Relaxed structures: TiCo2Pt

One point defect at a time was put into TiCo2Pt: Pt-on-Ti antisite; Co vacancy (site 2 of 2); H interstitial. The perfect cell has 32 atoms. Its lattice was held, and the atoms relaxed.

TiCo2Pt (P42/mmc), spin-polarized, relaxed in PBEsol:
{"group": "P4_2/mmc", "cell": {"a": 3.669, "c": 7.378}, "sites": [["Co", "2c", 0, 0.5, 0], ["Co", "2f", 0.5, 0.5, 0.25], ["Pt", "2d", 0, 0.5, 0.5], ["Ti", "2e", 0, 0, 0.25]]}

TiCo2Pt (P42/mmc), spin-polarized, relaxed in r2SCAN (doubtful):
{"group": "P4_2/mmc", "cell": {"a": 3.732, "c": 7.379}, "sites": [["Co", "2c", 0, 0.5, 0], ["Co", "2f", 0.5, 0.5, 0.25], ["Pt", "2d", 0, 0.5, 0.5], ["Ti", "2e", 0, 0, 0.25]]}

A neutral Pt-on-Ti antisite in TiCo2Pt (P42/mmc), 32-atom cell, spin-polarized, relaxed in PBEsol:
{"group": "I-4m2", "cell": {"a": 7.337, "c": 14.756}, "sites": [["Co", "8g", 0.2483, 0.2483, 0], ["Co", "8h", 0.2475, 0.2525, 0.25], ["Co", "8i", 0, 0.2463, 0.1237], ["Co", "8i", 0, 0.2475, 0.6237], ["Pt", "2a", 0, 0, 0], ["Pt", "8i", 0, 0.2524, 0.376], ["Pt", "8i", 0, 0.2533, 0.8724], ["Ti", "2b", 0, 0, 0.5], ["Ti", "2c", 0, 0.5, 0.25], ["Ti", "2d", 0, 0.5, 0.75], ["Ti", "4e", 0, 0, 0.2526], ["Ti", "4f", 0, 0.5, 0.5015]]}

A neutral Pt-on-Ti antisite in TiCo2Pt (P42/mmc), 32-atom cell, spin-polarized, relaxed in r2SCAN (doubtful):
{"group": "I-4m2", "cell": {"a": 7.465, "c": 14.759}, "sites": [["Co", "8g", 0.247, 0.247, 0], ["Co", "8h", 0.2464, 0.2536, 0.25], ["Co", "8i", 0, 0.2459, 0.1243], ["Co", "8i", 0, 0.247, 0.6229], ["Pt", "2a", 0, 0, 0], ["Pt", "8i", 0, 0.2522, 0.3765], ["Pt", "8i", 0, 0.2542, 0.8721], ["Ti", "2b", 0, 0, 0.5], ["Ti", "2c", 0, 0.5, 0.25], ["Ti", "2d", 0, 0.5, 0.75], ["Ti", "4e", 0, 0, 0.2525], ["Ti", "4f", 0, 0.5, 0.5009]]}

A neutral Co vacancy (site 2 of 2) in TiCo2Pt (P42/mmc), 32-atom cell, spin-polarized, relaxed in PBEsol:
{"group": "Immm", "cell": {"a": 7.337, "b": 7.337, "c": 14.756}, "sites": [["Co", "2b", 0, 0.5, 0.5], ["Co", "2c", 0, 0, 0.5], ["Co", "2d", 0, 0.5, 0], ["Co", "8k", 0.25, 0.25, 0.25], ["Co", "8l", 0, 0.2494, 0.3756], ["Co", "8l", 0, 0.2556, 0.1264], ["Pt", "4i", 0, 0, 0.2488], ["Pt", "4j", 0, 0.5, 0.253], ["Pt", "8n", 0.2459, 0.2498, 0], ["Ti", "8m", 0.2467, 0, 0.1231], ["Ti", "8m", 0.2494, 0.5, 0.1261]]}

A neutral Co vacancy (site 2 of 2) in TiCo2Pt (P42/mmc), 32-atom cell, spin-polarized, relaxed in r2SCAN (doubtful):
{"group": "Immm", "cell": {"a": 7.465, "b": 7.465, "c": 14.759}, "sites": [["Co", "2b", 0, 0.5, 0.5], ["Co", "2c", 0, 0, 0.5], ["Co", "2d", 0, 0.5, 0], ["Co", "8k", 0.25, 0.25, 0.25], ["Co", "8l", 0, 0.2475, 0.376], ["Co", "8l", 0, 0.2551, 0.1258], ["Pt", "4i", 0, 0, 0.2485], ["Pt", "4j", 0, 0.5, 0.2544], ["Pt", "8n", 0.2452, 0.2497, 0], ["Ti", "8m", 0.2474, 0, 0.1236], ["Ti", "8m", 0.2492, 0.5, 0.1265]]}

A neutral H interstitial in TiCo2Pt (P42/mmc), 32-atom cell, spin-polarized, relaxed in PBEsol:
33
Lattice="0 7.3373 0 -7.3373 0 0 3.6687 3.6687 7.3781" pbc="T T T"
Co -3.666 1.834 0.044
Co -0.002 1.834 0.044
Pt -5.503 3.669 0.027
Pt -1.834 3.669 0.014
Co -3.666 5.504 0.044
Co -0.002 5.504 0.044
Pt -5.503 7.337 0.058
Pt -1.834 7.337 0.052
Co -5.503 1.845 1.894
Co -1.834 1.828 1.888
Ti -3.572 3.669 1.886
Ti -0.096 3.669 1.886
Co -5.503 5.492 1.894
Co -1.834 5.51 1.888
Ti -3.676 7.337 1.896
Ti 0.007 7.337 1.896
H -5.503 3.669 2.152
Co -1.834 3.669 3.747
Pt -3.663 5.506 3.742
Pt -0.006 5.506 3.742
Co -1.834 7.337 3.732
Co 1.834 7.337 3.736
Pt -3.663 9.169 3.742
Pt -0.006 9.169 3.742
Co 1.834 3.669 3.788
Ti -3.669 3.669 5.59
Ti 0 3.669 5.59
Co -1.834 5.496 5.589
Co 1.834 5.5 5.574
Ti -3.655 7.337 5.573
Ti -0.013 7.337 5.573
Co -1.834 9.178 5.589
Co 1.834 9.175 5.574

A neutral H interstitial in TiCo2Pt (P42/mmc), 32-atom cell, spin-polarized, relaxed in r2SCAN (doubtful):
33
Lattice="0 7.4645 0 -7.4645 0 0 3.7323 3.7323 7.3794" pbc="T T T"
Co -3.731 1.866 0.048
Co -0.001 1.866 0.048
Pt -5.598 3.732 0.026
Pt -1.866 3.732 0.015
Co -3.731 5.598 0.048
Co -0.001 5.598 0.048
Pt -5.598 7.465 0.06
Pt -1.866 7.465 0.053
Co -5.598 1.876 1.892
Co -1.866 1.865 1.886
Ti -3.645 3.732 1.889
Ti -0.087 3.732 1.889
Co -5.598 5.588 1.892
Co -1.866 5.599 1.886
Ti -3.737 7.465 1.896
Ti 0.005 7.465 1.896
H -5.598 3.732 2.15
Pt -3.727 5.598 3.738
Pt -0.005 5.598 3.738
Co -1.866 7.465 3.723
Co 1.866 7.465 3.741
Pt -3.727 9.331 3.738
Pt -0.005 9.331 3.738
Co -1.866 3.732 3.76
Co 1.866 3.732 3.797
Ti -3.736 3.732 5.59
Ti 0.004 3.732 5.59
Co -1.866 5.592 5.587
Co 1.866 5.597 5.576
Ti -3.715 7.465 5.57
Ti -0.018 7.465 5.57
Co -1.866 9.337 5.587
Co 1.866 9.332 5.576
